Relaxed structures: Li2InAlSe2S2

In Li2InAlSe2S2, every In atom was replaced by Ga, Y or Tl. Each began in the structure of Li2InAlSe2S2, and the atoms and the lattice relaxed within its symmetry.

Li2InAlSe2S2 (C2), relaxed in r2SCAN+rVV10:
{"group": "C2", "cell": {"a": 12.885, "b": 5.541, "c": 5.52, "beta": 114.9}, "sites": [["Al", "2b", 0, 0.4884, 0.5], ["In", "2a", 0, 0.0061, 0], ["Li", "4c", 0.2498, 0.5043, 0.2759], ["S", "4c", 0.1193, 0.266, 0.3849], ["Se", "4c", 0.1283, 0.7324, 0.8599]]}

Li2InAlSe2S2 (C2), relaxed in r2SCAN0:
{"group": "C2", "cell": {"a": 12.924, "b": 5.535, "c": 5.516, "beta": 114.8}, "sites": [["Al", "2b", 0, 0.4883, 0.5], ["In", "2a", 0, 0.0066, 0], ["Li", "4c", 0.2498, 0.504, 0.2752], ["S", "4c", 0.1181, 0.2655, 0.3832], ["Se", "4c", 0.1267, 0.733, 0.859]]}

Li2GaAlSe2S2 (C2), relaxed in PBEsol:
{"group": "C2", "cell": {"a": 12.875, "b": 5.357, "c": 5.33, "beta": 114.42}, "sites": [["Al", "2b", 0, 0.4889, 0.5], ["Ga", "2a", 0, 0.0083, 0], ["Li", "4c", 0.25, 0.501, 0.279], ["S", "4c", 0.1142, 0.2519, 0.3657], ["Se", "4c", 0.1238, 0.7485, 0.8718]]}

Li2GaAlSe2S2 (C2), relaxed in r2SCAN:
{"group": "C2", "cell": {"a": 12.929, "b": 5.381, "c": 5.355, "beta": 114.42}, "sites": [["Al", "2b", 0, 0.4885, 0.5], ["Ga", "2a", 0, 0.0087, 0], ["Li", "4c", 0.25, 0.501, 0.277], ["S", "4c", 0.1133, 0.2522, 0.3651], ["Se", "4c", 0.1223, 0.7482, 0.8701]]}

Li2GaAlSe2S2 (C2), relaxed in r2SCAN0:
{"group": "C2", "cell": {"a": 12.889, "b": 5.359, "c": 5.333, "beta": 114.39}, "sites": [["Al", "2b", 0, 0.4885, 0.5], ["Ga", "2a", 0, 0.0088, 0], ["Li", "4c", 0.25, 0.501, 0.2765], ["S", "4c", 0.113, 0.2519, 0.3646], ["Se", "4c", 0.1218, 0.7484, 0.8698]]}

Li2YAlSe2S2 (C2), relaxed in PBEsol (doubtful: two programs disagree under PBEsol):
{"group": "C2", "cell": {"a": 12.271, "b": 5.827, "c": 5.85, "beta": 116.97}, "sites": [["Al", "2b", 0, 0.4895, 0.5], ["Li", "4c", 0.2498, 0.503, 0.2713], ["S", "4c", 0.1252, 0.2713, 0.4009], ["Se", "4c", 0.1308, 0.7223, 0.8572], ["Y", "2a", 0, 0.0173, 0]]}

Li2YAlSe2S2 (C2), relaxed in r2SCAN (doubtful: two programs disagree under PBEsol):
{"group": "C2", "cell": {"a": 12.467, "b": 5.846, "c": 5.865, "beta": 116.66}, "sites": [["Al", "2b", 0, 0.4894, 0.5], ["Li", "4c", 0.2499, 0.5027, 0.2706], ["S", "4c", 0.1236, 0.2727, 0.4007], ["Se", "4c", 0.1289, 0.7214, 0.8543], ["Y", "2a", 0, 0.0169, 0]]}

Li2YAlSe2S2 (C2), relaxed in r2SCAN0:
{"group": "C2", "cell": {"a": 12.421, "b": 5.835, "c": 5.853, "beta": 116.71}, "sites": [["Al", "2b", 0, 0.4895, 0.5], ["Li", "4c", 0.2499, 0.5028, 0.2704], ["S", "4c", 0.1236, 0.2731, 0.401], ["Se", "4c", 0.1289, 0.7209, 0.8538], ["Y", "2a", 0, 0.0169, 0]]}

Li2TlAlSe2S2 (C2), relaxed in PBEsol:
{"group": "C2", "cell": {"a": 12.882, "b": 5.595, "c": 5.582, "beta": 115.18}, "sites": [["Al", "2b", 0, 0.4873, 0.5], ["Li", "4c", 0.2498, 0.507, 0.2777], ["S", "4c", 0.1217, 0.2716, 0.3912], ["Se", "4c", 0.1319, 0.7271, 0.8566], ["Tl", "2a", 0, 0.0013, 0]]}

Li2TlAlSe2S2 (C2), relaxed in r2SCAN:
{"group": "C2", "cell": {"a": 12.953, "b": 5.63, "c": 5.615, "beta": 115.19}, "sites": [["Al", "2b", 0, 0.4871, 0.5], ["Li", "4c", 0.2498, 0.5063, 0.2761], ["S", "4c", 0.1209, 0.2724, 0.3916], ["Se", "4c", 0.1302, 0.7266, 0.8548], ["Tl", "2a", 0, 0.0022, 0]]}

Li2TlAlSe2S2 (C2), relaxed in r2SCAN+rVV10:
{"group": "C2", "cell": {"a": 12.87, "b": 5.606, "c": 5.589, "beta": 115.26}, "sites": [["Al", "2b", 0, 0.4872, 0.5], ["Li", "4c", 0.2498, 0.5065, 0.2764], ["S", "4c", 0.1217, 0.2722, 0.392], ["Se", "4c", 0.1313, 0.7268, 0.8558], ["Tl", "2a", 0, 0.0017, 0]]}

Li2TlAlSe2S2 (C2), relaxed in r2SCAN0:
{"group": "C2", "cell": {"a": 12.923, "b": 5.588, "c": 5.572, "beta": 115.06}, "sites": [["Al", "2b", 0, 0.4871, 0.5], ["Li", "4c", 0.2498, 0.5061, 0.2758], ["S", "4c", 0.1199, 0.2708, 0.389], ["Se", "4c", 0.1291, 0.7283, 0.8553], ["Tl", "2a", 0, 0.0024, 0]]}

Li2GaAlSe2S2 (C2), held on the lattice of Li2InAlSe2S2, relaxed in HSE06:
{"group": "C2", "cell": {"a": 12.971, "b": 5.556, "c": 5.54, "beta": 114.81}, "sites": [["Al", "2b", 0, 0.4873, 0.5], ["Ga", "2a", 0, 0.0097, 0], ["Li", "4c", 0.2499, 0.5022, 0.2746], ["S", "4c", 0.1112, 0.252, 0.3624], ["Se", "4c", 0.1199, 0.7474, 0.8664]]}

Li2GaAlSe2S2 (C2), held on the lattice of Li2InAlSe2S2, relaxed in PBEsol:
{"group": "C2", "cell": {"a": 12.899, "b": 5.529, "c": 5.511, "beta": 114.81}, "sites": [["Al", "2b", 0, 0.4876, 0.5], ["Ga", "2a", 0, 0.0091, 0], ["Li", "4c", 0.2499, 0.5025, 0.2764], ["S", "4c", 0.1123, 0.2514, 0.3628], ["Se", "4c", 0.1215, 0.7478, 0.8684]]}

Li2GaAlSe2S2 (C2), held on the lattice of Li2InAlSe2S2, relaxed in r2SCAN:
{"group": "C2", "cell": {"a": 12.965, "b": 5.561, "c": 5.542, "beta": 114.84}, "sites": [["Al", "2b", 0, 0.4874, 0.5], ["Ga", "2a", 0, 0.0094, 0], ["Li", "4c", 0.2499, 0.5023, 0.2746], ["S", "4c", 0.1112, 0.2517, 0.3621], ["Se", "4c", 0.1199, 0.7476, 0.8667]]}

Li2GaAlSe2S2 (C2), held on the lattice of Li2InAlSe2S2, relaxed in r2SCAN0:
{"group": "C2", "cell": {"a": 12.924, "b": 5.535, "c": 5.516, "beta": 114.8}, "sites": [["Al", "2b", 0, 0.4874, 0.5], ["Ga", "2a", 0, 0.0095, 0], ["Li", "4c", 0.2499, 0.5022, 0.2741], ["S", "4c", 0.1108, 0.2514, 0.3614], ["Se", "4c", 0.1194, 0.7479, 0.8664]]}
